Computed properties of Ag3AuZn (C2/c)

This crystal was built from Pd3AuZn (C2/c) by replacing Pd by Ag.

The geometry is from r2SCAN (our DFT code, 500 eV cutoff) under symmetry constraints. Values from the hybrid HSE06 (our DFT code), PBEsol (our DFT code) and the machine-learned potential PET-OMat-S follow a separate relaxation.

Computing times, on virtual CPUs of a shared Intel Xeon server
Method | k-points | One run
r2SCAN (our DFT code) | 7×7×7 | 2.1 min on 2 CPUs
r2SCAN (VASP) | 7×7×7 | not given
PBEsol (our DFT code) | 7×7×7 | 3.3 min on 1 CPU
r2SCAN (our DFT code, second run) | 7×7×7 | 2 min on 1 CPU
HSE06 (our DFT code) | 7×7×7 | 2 min on 12 CPUs
PET-OMat-S | n/a | under 1 s on 1 CPU
One run is the wall time to compute the 10-atom cell from scratch, at fixed geometry with those k-points, plus any analysis of its bands, orbitals and charges, which differs between methods.

HSE06 tends to make a metal's bands too wide and its moments too large, so a GGA is often nearer to measurement. The density of states is a broadened average over interpolated bands, and can be 20% or more from the value at the Fermi level itself.

The crystal is monoclinic, C2/c (No. 15), with a = 5.018 Å, b = 14.248 Å, c = 5.028 Å, β = 111.6°. Its sites are Zn 4e (0, 0.6507, 1/4); Ag 4e (0, 0.0524, 1/4), 4e (0, 0.2512, 1/4), 4e (0, 0.4512, 1/4); Au 4e (0, 0.1526, 3/4).

At 0 K, PET-OMat-S finds no imaginary vibration in a supercell of 80 atoms.

Formation energy (eV/atom): r2SCAN gives −0.063, HSE06 gives −0.076, PBEsol gives −0.072, PET-OMat-S gives −0.083
Volume per atom (Å³): r2SCAN gives 16.71, HSE06 gives 17.06, PBEsol gives 16.20, PET-OMat-S gives 17.25
Bulk modulus (GPa): PET-OMat-S gives 94
Density of states at E_F (states/eV per atom): r2SCAN gives 0.28, HSE06 gives 0.25, PBEsol gives 0.29

It has no band gap in r2SCAN. It has none in HSE06 either.